Relaxed structures: Nb2AlSb3

In Nb2AlSb3, every Nb atom was replaced by Ti, Mo or W. Each began in the structure of Nb2AlSb3, and the atoms and the lattice relaxed within its symmetry.

Nb2AlSb3 (P-4m2), relaxed in optB88-vdW (VASP):
{"group": "P-4m2", "cell": {"a": 3.865, "c": 8.409}, "sites": [["Al", "1a", 0, 0, 0], ["Nb", "2g", 0, 0.5, 0.2548], ["Sb", "1b", 0.5, 0.5, 0], ["Sb", "2g", 0, 0.5, 0.614]]}

Nb2AlSb3 (P-4m2), relaxed in rSCAN (VASP):
{"group": "P-4m2", "cell": {"a": 3.831, "c": 8.353}, "sites": [["Al", "1a", 0, 0, 0], ["Nb", "2g", 0, 0.5, 0.2551], ["Sb", "1b", 0.5, 0.5, 0], ["Sb", "2g", 0, 0.5, 0.6132]]}

Ti2AlSb3 (P-4m2), relaxed in PBEsol (our DFT code):
{"group": "P-4m2", "cell": {"a": 3.798, "c": 8.243}, "sites": [["Al", "1a", 0, 0, 0], ["Sb", "1b", 0.5, 0.5, 0], ["Sb", "2g", 0, 0.5, 0.6186], ["Ti", "2g", 0, 0.5, 0.2598]]}

Ti2AlSb3 (P-4m2), relaxed in optB88-vdW (VASP):
{"group": "P-4m2", "cell": {"a": 3.859, "c": 8.359}, "sites": [["Al", "1a", 0, 0, 0], ["Sb", "1b", 0.5, 0.5, 0], ["Sb", "2g", 0, 0.5, 0.6208], ["Ti", "2g", 0, 0.5, 0.2602]]}

Ti2AlSb3 (P-4m2), relaxed in rSCAN (VASP):
{"group": "P-4m2", "cell": {"a": 3.825, "c": 8.348}, "sites": [["Al", "1a", 0, 0, 0], ["Sb", "1b", 0.5, 0.5, 0], ["Sb", "2g", 0, 0.5, 0.6191], ["Ti", "2g", 0, 0.5, 0.2601]]}

Mo2AlSb3 (P-4m2), spin-polarized, unstable to distortion according to a learned potential, relaxed in PBEsol (our DFT code):
{"group": "P-4m2", "cell": {"a": 3.807, "c": 7.925}, "sites": [["Al", "1a", 0, 0, 0], ["Mo", "2g", 0, 0.5, 0.2512], ["Sb", "1b", 0.5, 0.5, 0], ["Sb", "2g", 0, 0.5, 0.6195]]}

Mo2AlSb3 (P-4m2), spin-polarized, unstable to distortion according to a learned potential, relaxed in optB88-vdW (VASP):
{"group": "P-4m2", "cell": {"a": 3.87, "c": 8.021}, "sites": [["Al", "1a", 0, 0, 0], ["Mo", "2g", 0, 0.5, 0.2503], ["Sb", "1b", 0.5, 0.5, 0], ["Sb", "2g", 0, 0.5, 0.62]]}

Mo2AlSb3 (P-4m2), spin-polarized, unstable to distortion according to a learned potential, relaxed in rSCAN (VASP):
{"group": "P-4m2", "cell": {"a": 3.85, "c": 7.943}, "sites": [["Al", "1a", 0, 0, 0], ["Mo", "2g", 0, 0.5, 0.2517], ["Sb", "1b", 0.5, 0.5, 0], ["Sb", "2g", 0, 0.5, 0.6199]]}

W2AlSb3 (P-4m2), unstable to distortion according to a learned potential, relaxed in PBEsol (our DFT code):
{"group": "P-4m2", "cell": {"a": 3.825, "c": 7.899}, "sites": [["Al", "1a", 0, 0, 0], ["Sb", "1b", 0.5, 0.5, 0], ["Sb", "2g", 0, 0.5, 0.6205], ["W", "2g", 0, 0.5, 0.251]]}

W2AlSb3 (P-4m2), unstable to distortion according to a learned potential, relaxed in optB88-vdW (VASP):
{"group": "P-4m2", "cell": {"a": 3.886, "c": 7.984}, "sites": [["Al", "1a", 0, 0, 0], ["Sb", "1b", 0.5, 0.5, 0], ["Sb", "2g", 0, 0.5, 0.621], ["W", "2g", 0, 0.5, 0.2498]]}

W2AlSb3 (P-4m2), unstable to distortion according to a learned potential, relaxed in rSCAN (VASP):
{"group": "P-4m2", "cell": {"a": 3.85, "c": 7.931}, "sites": [["Al", "1a", 0, 0, 0], ["Sb", "1b", 0.5, 0.5, 0], ["Sb", "2g", 0, 0.5, 0.6204], ["W", "2g", 0, 0.5, 0.2502]]}

Mo2AlSb3 (P-4m2), held on the lattice of Nb2AlSb3, relaxed in r2SCAN (our DFT code):
{"group": "P-4m2", "cell": {"a": 3.834, "c": 8.363}, "sites": [["Al", "1a", 0, 0, 0], ["Mo", "2g", 0, 0.5, 0.2456], ["Sb", "1b", 0.5, 0.5, 0], ["Sb", "2g", 0, 0.5, 0.62]]}

Mo2AlSb3 (P-4m2), held on the lattice of Nb2AlSb3, relaxed in PBEsol (our DFT code):
{"group": "P-4m2", "cell": {"a": 3.801, "c": 8.303}, "sites": [["Al", "1a", 0, 0, 0], ["Mo", "2g", 0, 0.5, 0.2468], ["Sb", "1b", 0.5, 0.5, 0], ["Sb", "2g", 0, 0.5, 0.6195]]}

Mo2AlSb3 (P-4m2), held on the lattice of Nb2AlSb3, relaxed in optB88-vdW (VASP):
{"group": "P-4m2", "cell": {"a": 3.865, "c": 8.41}, "sites": [["Al", "1a", 0, 0, 0], ["Mo", "2g", 0, 0.5, 0.2448], ["Sb", "1b", 0.5, 0.5, 0], ["Sb", "2g", 0, 0.5, 0.6211]]}

Mo2AlSb3 (P-4m2), held on the lattice of Nb2AlSb3, relaxed in rSCAN (VASP):
{"group": "P-4m2", "cell": {"a": 3.831, "c": 8.354}, "sites": [["Al", "1a", 0, 0, 0], ["Mo", "2g", 0, 0.5, 0.2454], ["Sb", "1b", 0.5, 0.5, 0], ["Sb", "2g", 0, 0.5, 0.6204]]}
